LuScS2Br2 (Pmm2)

The starting structure is a calculated one from the Open Quantum Materials Database.

Method
The geometry is from r2SCAN+D3(BJ) (our DFT code, 500 eV cutoff) under symmetry constraints. Single-point runs followed with the hybrid HSE06+D3(BJ) (our DFT code). Values from rVV10 (our DFT code) follow a separate relaxation.

Computing times, on virtual CPUs of a shared AMD EPYC server
Method | k-points | One run
r2SCAN+D3(BJ) (our DFT code) | 6×5×3 | 42 s on 1 CPU
r2SCAN+D3(BJ) (VASP) | 6×5×3 | not given
rVV10 (our DFT code) | 6×5×3 | 25 s on 1 CPU
r2SCAN (our DFT code) | 6×5×3 | 24 s on 1 CPU
MS-B86bl (VASP) | 6×5×3 | not given
HISS (our DFT code) | 4×3×2 | 60 s on 1 CPU
HSE06+D3(BJ) (our DFT code) | 4×3×2 | 48 s on 1 CPU
One run is the wall time to compute the 6-atom cell from scratch, at fixed geometry with those k-points, plus any analysis of its bands, orbitals and charges, which differs between methods. Semilocal runs correct the energies, forces and stresses of HISS (our DFT code) and HSE06+D3(BJ) (our DFT code) for a coarse k-mesh, and a single run's time leaves them out.

The formation energy's elemental references include the Br2 molecule and the S8 molecule. The HSE06+D3(BJ) k-mesh is coarse, which can put its gap about 0.05 eV off.

Structure
data_LuScS2Br2
_symmetry_space_group_name_H-M 'Pmm2'
_symmetry_Int_Tables_number 25
_cell_length_a 3.841
_cell_length_b 5.177
_cell_length_c 8.009
_cell_angle_alpha 90
_cell_angle_beta 90
_cell_angle_gamma 90
loop_
_atom_site_label
_atom_site_fract_x
_atom_site_fract_y
_atom_site_fract_z
S1 0 0.5 0.0379
S2 0.5 0 0.2204
Sc1 0.5 0.5 0.2545
Br1 0 0.5 0.4845
Br2 0.5 0 0.7475
Lu1 0 0 0.9906

Stability
At 0 K, rVV10 finds no imaginary vibration at the zone centre.

Properties
Property | Method and value
Band gap (eV) | r2SCAN+D3(BJ) gives 2.50, HSE06+D3(BJ) gives 3.22, rVV10 gives 2.05
Formation energy (eV/atom) | r2SCAN+D3(BJ) gives −2.311, rVV10 gives −2.104
Volume per atom (Å³) | r2SCAN+D3(BJ) gives 26.54, rVV10 gives 26.80
Bulk modulus (GPa) | rVV10 gives 29
Harmonic-mean electron mass (m_e) | r2SCAN+D3(BJ) gives 1.698

In r2SCAN+D3(BJ) the gap is indirect; the valence edge is mainly S p and Br p; the conduction edge is mainly Sc d. Local-orbital rev-vdW-DF2 in the program CP2K has no result, as it failed a test of convergence.